Computed properties of Cr6Cu2CN (Fm-3m)

This crystal was modelled from Mn3AgN (Pm-3m) by replacing Mn by Cr, then replacing Ag by Cu, then replacing 50% of the N by C in an ordered pattern.

How was it computed?
Our DFT code relaxed the cell in PBEsol, with our DFT code's soft PAW datasets, plane waves to 420 eV, Gaussian smearing of 0.1 eV. A copy was also relaxed with the machine-learned potential MACE-MPA-0 and PBE (Quantum ESPRESSO).

Computing times, on virtual CPUs of a shared Intel Xeon (Granite Rapids) server
Method | k-points | One run
PBEsol (our DFT code) | 8×8×8 | 37 s on 1 CPU
PBE (Quantum ESPRESSO) | 8×8×8 | not given
r2SCAN (our DFT code) | 8×8×8 | 23 s on 1 CPU
MACE-MPA-0 | n/a | under 1 s on 1 CPU
One run is the wall time to compute the 10-atom cell from scratch, at fixed geometry with those k-points, plus any analysis of its bands, orbitals and charges, which differs between methods.

The density of states is a broadened average over interpolated bands, and can be 20% or more from the value at the Fermi level itself. The properties listed below are for a state with no moment on Cr. The formation energy's elemental references include diamond-cubic C. A review of the runs doubts the density of states, as the average over energy may be far from the value at the Fermi level itself, and can even change the other way.

Where are the atoms?
Cubic, Fm-3m (No. 225), with a = 7.516 Å
C 4a (0, 0, 0)
N 4b (0, 0, 1/2)
Cr 24e (0, 0, 0.251)
Cu 8c (1/4, 1/4, 1/4)

What does the calculation predict?
Property | Method and value
Formation energy (eV/atom) | PBEsol gives 0.030, MACE-MPA-0 gives −0.029, PBE gives 0.067
Volume per atom (Å³) | PBEsol gives 10.61, MACE-MPA-0 gives 10.91, PBE gives 10.98
Bulk modulus (GPa) | PBEsol gives 261, MACE-MPA-0 gives 202
Density of states within 0.4 eV of E_F (states/eV per atom) | PBEsol gives 1.24, PBE gives 1.29
Shear modulus (GPa) | PBEsol gives 101, MACE-MPA-0 gives 97
Debye temperature from elasticity (K) | PBEsol gives 566, MACE-MPA-0 gives 554

It has no band gap in PBEsol, and the states at the Fermi level are mainly Cr d.

What is known of its stability?
At 0 K, PBEsol finds no imaginary vibration at the zone centre, though r2SCAN in our DFT code finds it unstable, with imaginary vibration at the zone centre (down to 54i cm⁻¹). In PBEsol it is unstable against its elements.